Relaxed structures: PbZr3O4F6

Biaxial strain was applied to PbZr3O4F6 in the (001) plane. Positive strain is tensile. Indices refer to the conventional cell of the ordered crystal (Fm-3m). The atoms and the rest of the lattice relaxed, so that the only stress is the imposed one.

PbZr3O4F6 (Fm-3m), -1.5% biaxial strain in the (001) plane, relaxed in PBEsol (VASP):
{"group": "I4/mmm", "cell": {"a": 7.593, "c": 11.074}, "sites": [["F", "8j", 0, 0.3232, 0.5], ["F", "16m", 0.1648, 0.1648, 0.3337], ["O", "16n", 0, 0.2344, 0.1149], ["Pb", "4d", 0, 0.5, 0.25], ["Zr", "4e", 0, 0, 0.2221], ["Zr", "8h", 0.2238, 0.2238, 0]]}

PbZr3O4F6 (Fm-3m), -0.75% biaxial strain in the (001) plane, relaxed in PBEsol (VASP):
{"group": "I4/mmm", "cell": {"a": 7.651, "c": 10.988}, "sites": [["F", "8j", 0, 0.3258, 0.5], ["F", "16m", 0.1645, 0.1645, 0.3348], ["O", "16n", 0, 0.2333, 0.1155], ["Pb", "4d", 0, 0.5, 0.25], ["Zr", "4e", 0, 0, 0.2226], ["Zr", "8h", 0.2235, 0.2235, 0]]}

PbZr3O4F6 (Fm-3m), +0.75% biaxial strain in the (001) plane, relaxed in PBEsol (VASP):
{"group": "I4/mmm", "cell": {"a": 7.766, "c": 10.817}, "sites": [["F", "8j", 0, 0.3306, 0.5], ["F", "16m", 0.1638, 0.1638, 0.337], ["O", "16n", 0, 0.2311, 0.1167], ["Pb", "4d", 0, 0.5, 0.25], ["Zr", "4e", 0, 0, 0.2239], ["Zr", "8h", 0.2226, 0.2226, 0]]}

PbZr3O4F6 (Fm-3m), +1.5% biaxial strain in the (001) plane, relaxed in PBEsol (VASP):
{"group": "I4/mmm", "cell": {"a": 7.824, "c": 10.733}, "sites": [["F", "8j", 0, 0.3329, 0.5], ["F", "16m", 0.1634, 0.1634, 0.3381], ["O", "16n", 0, 0.23, 0.1174], ["Pb", "4d", 0, 0.5, 0.25], ["Zr", "4e", 0, 0, 0.2247], ["Zr", "8h", 0.222, 0.222, 0]]}

PbZr3O4F6 (Fm-3m), +1.5% biaxial strain in the (001) plane, other dimensions held, relaxed in PBEsol (VASP):
{"group": "I4/mmm", "cell": {"a": 7.824, "c": 10.902}, "sites": [["F", "8j", 0, 0.3303, 0.5], ["F", "16m", 0.1636, 0.1636, 0.3373], ["O", "16n", 0, 0.23, 0.1162], ["Pb", "4d", 0, 0.5, 0.25], ["Zr", "4e", 0, 0, 0.2235], ["Zr", "8h", 0.2224, 0.2224, 0]]}
